Computed properties of HfNbAg (I4mm)

This crystal was modelled from HfZrAg (I4mm) by replacing Zr by Nb.

VASP relaxed the cell in PBEsol, with PBE PAW potentials (Nb_sv, Ag, Hf_pv), a 500 eV cutoff, Gaussian smearing of 0.1 eV. That geometry also served for the hybrid HSE06 (VASP). A copy was also relaxed with the machine-learned potential MACE-MPA-0 and r2SCAN (VASP).

Computing times, on virtual CPUs of a shared Intel Xeon server
Method | k-points | One run
PBEsol (VASP) | 12×12×12 | not given
r2SCAN (VASP) | 12×12×12 | not given
MS-PBEl (VASP) | 12×12×12 | not given
HSE06 (VASP) | 10×10×10 | not given
RPA@PBEsol (VASP) | n/a | not given
MACE-MPA-0 | n/a | under 1 s on 1 CPU
PBEsol+DMFT (w2dynamics) | 16×16×16 | 8.4 min on 6 CPUs
One run is the wall time to compute the 3-atom cell from scratch, at fixed geometry with those k-points, plus any analysis of its bands, orbitals and charges, which differs between methods. HSE06 (VASP) takes its exact exchange from every second k-point along each axis. The RPA's time for a cell covers about twenty starts of its program, on the primitive cell and several k-meshes, which count as one run. DMFT's k-points and times are for primitive cells, which can have fewer atoms, and one run covers its bands and all the iterations of its loop.

The cell's proportions changed by 23% as it relaxed. HSE06 tends to make a metal's bands too wide and its moments too large, so a GGA is often nearer to measurement. The density of states is a broadened average over interpolated bands, and can be 20% or more from the value at the Fermi level itself.

The crystal is tetragonal (I4mm). Its primitive cell in fractional coordinates:
a, b, c = 2.887, 2.887, 6.902 Å; α, β, γ = 102.07°, 77.93°, 90°
Nb 0.3288 0.6712 0.3425
Ag 0.6651 0.3349 0.6697
Hf 0.995 0.005 0.01

Formation energy (eV/atom): PBEsol gives 0.050, MACE-MPA-0 gives 0.043, r2SCAN gives 0.079
Volume per atom (Å³): PBEsol gives 18.32, MACE-MPA-0 gives 19.39, r2SCAN gives 18.89
Bulk modulus (GPa): PBEsol gives 137, MACE-MPA-0 gives 121, r2SCAN gives 131
Density of states at E_F (states/eV per atom): PBEsol gives 0.69, HSE06 gives 0.40, r2SCAN gives 0.61
Shear modulus (GPa): PBEsol gives 29, MACE-MPA-0 gives 25, r2SCAN gives 33
Debye temperature from elasticity (K): PBEsol gives 204, MACE-MPA-0 gives 190, r2SCAN gives 218

It has no band gap in PBEsol, and the states at the Fermi level are mainly Nb d and Hf d. It has none in HSE06 either. Dynamical mean-field theory (PBEsol+DMFT in w2dynamics; U = 3 eV and J = 0.48 eV on Nb d) describes the paramagnet at 600 K. Such results depend on U and J. The paramagnet is a Fermi liquid. It has a mass enhancement of 1.1 and no large unscreened d moment.

At 0 K, PBEsol finds no imaginary vibration at the zone centre. In PBEsol it is unstable against its elements. The RPA's numerical error is about 5 meV per atom in a crystal with a clear gap and 15 in one without (40 in a magnetic metal), or at times three times that, so it doesn't resolve smaller differences. In RPA@PBEsol (VASP), at the PBEsol geometry and so with some strain energy, this crystal's formation energy from the elements is 0.085 eV/atom.